Computed properties of Pt8CuAg3 (P-4m2)

Pt8CuAg3 was modelled from Pt2Ag (Fd-3m) by replacing 25% of the Ag by Cu in an ordered pattern.

Structure relaxed by PBEsol in our DFT code. Also run on that structure: the hybrid HSE06 (our DFT code) and the hybrid HSEsol+SOC (our DFT code). Relaxed separately: the machine-learned potential MACE-MPA-0.

Computing times, on virtual CPUs of a shared AMD EPYC server
Method | k-points | One run
PBEsol (our DFT code) | 6×6×4 | 81 s on 1 CPU
r2SCAN (GPAW) | 6×6×4 | not given
HSE06 (our DFT code) | 6×6×4 | 82 s on 8 CPUs
HSEsol+SOC (our DFT code) | 6×6×4 | 5.6 min on 16 CPUs
MACE-MPA-0 | n/a | under 1 s on 1 CPU
One run is the wall time to compute the 12-atom cell from scratch, at fixed geometry with those k-points, plus any analysis of its bands, orbitals and charges, which differs between methods.

A machine-learned potential finds that this structure, once disturbed, distorts and gains at least 100 meV per atom. HSE06 tends to make a metal's bands too wide and its moments too large, so a GGA is often nearer to measurement. HSEsol+SOC tends to make a metal's bands too wide and its moments too large, so a GGA is often nearer to measurement. HSEsol is HSE06's screened hybrid on PBEsol in place of PBE. The density of states is a broadened average over interpolated bands, and can be 20% or more from the value at the Fermi level itself.

Tetragonal, P-4m2 (No. 115), with a = 5.187 Å, c = 7.357 Å
Cu 1a (0, 0, 0)
Ag 1c (1/2, 1/2, 1/2), 2g (1/2, 0, 0.249)
Pt 4j (0, 0.249, 0.373), 4k (0.248, 1/2, 0.123)

At 0 K, PBEsol finds it unstable, with imaginary vibration at the zone centre (down to 45i cm⁻¹). In PBEsol it is unstable against its elements.

Property | Method and value
Formation energy (eV/atom) | PBEsol gives 0.130, MACE-MPA-0 gives 0.082
Volume per atom (Å³) | PBEsol gives 16.49, MACE-MPA-0 gives 17.12
Density of states within 0.4 eV of E_F (states/eV per atom) | PBEsol gives 0.41, HSE06 gives 0.26, HSEsol+SOC gives 0.32

It has no band gap in PBEsol, and the states at the Fermi level are mainly Pt d. It has none in HSE06 or HSEsol+SOC either. With 8×8×5 k-points in place of 6×6×4, PBEsol gives a density of states within 0.4 eV of E_F of 0.48 states/eV per atom.